Crystal record: Sc4In3S (Cmmm)

This crystal was derived from Sc4Bi3Te (Cmmm) by replacing Bi by In, then replacing Te by S.

How was it computed?
r2SCAN: meta-GGA DFT (VASP), gave the structure
HSE06: hybrid DFT (VASP), at the r2SCAN geometry
PBEsol: plane-wave DFT (GPAW), relaxed for itself
PET-OMAD-S: machine-learned potential, relaxed for itself

Computing times, on virtual CPUs of a shared Intel Xeon server
Method | k-points | One run
r2SCAN (VASP) | 5×5×10 | not given
r2SCAN (GPAW) | 5×5×10 | 3.8 min on 8 CPUs
PBEsol (GPAW) | 5×5×10 | 2.5 min on 6 CPUs
v2-sregTM (VASP) | 5×5×10 | not given
HSE06 (VASP) | 4×4×10 | not given
PET-OMAD-S | n/a | under 1 s on 1 CPU
One run is the wall time to compute the 8-atom cell from scratch, at fixed geometry with those k-points, plus any analysis of its bands, orbitals and charges, which differs between methods. HSE06 (VASP) takes its exact exchange from every second k-point along each axis.

A machine-learned potential finds that this structure, once disturbed, distorts and gains at least 42 meV per atom. The formation energy's elemental references include the S8 molecule. HSE06 tends to make a metal's bands too wide and its moments too large, so a GGA is often nearer to measurement. The density of states is a broadened average over interpolated bands, and can be 20% or more from the value at the Fermi level itself.

What does the calculation predict?
Method | Formation energy (eV/atom) | Volume per atom (Å³) | Density of states at E_F (states/eV per atom)
r2SCAN | −0.749 | 23.25 | 0.55
HSE06 | n/a | n/a | 0.43
PBEsol | −0.700 | 22.33 | 0.54
PET-OMAD-S | −0.669 | 22.56 | n/a

It has no band gap in r2SCAN, and the states at the Fermi level are mainly Sc d. It has none in HSE06 either.

What is known of its stability?
At 0 K, PET-OMAD-S finds almost no stiffness against one strain.

Where are the atoms?
The crystal is orthorhombic, Cmmm (No. 65), with a = 9.360 Å, b = 11.440 Å, c = 3.474 Å. Its sites are Sc 4g (0.202, 0, 0), 4j (0, 0.2271, 1/2); S 2d (0, 0, 1/2); In 2c (0, 1/2, 1/2), 4e (1/4, 1/4, 0).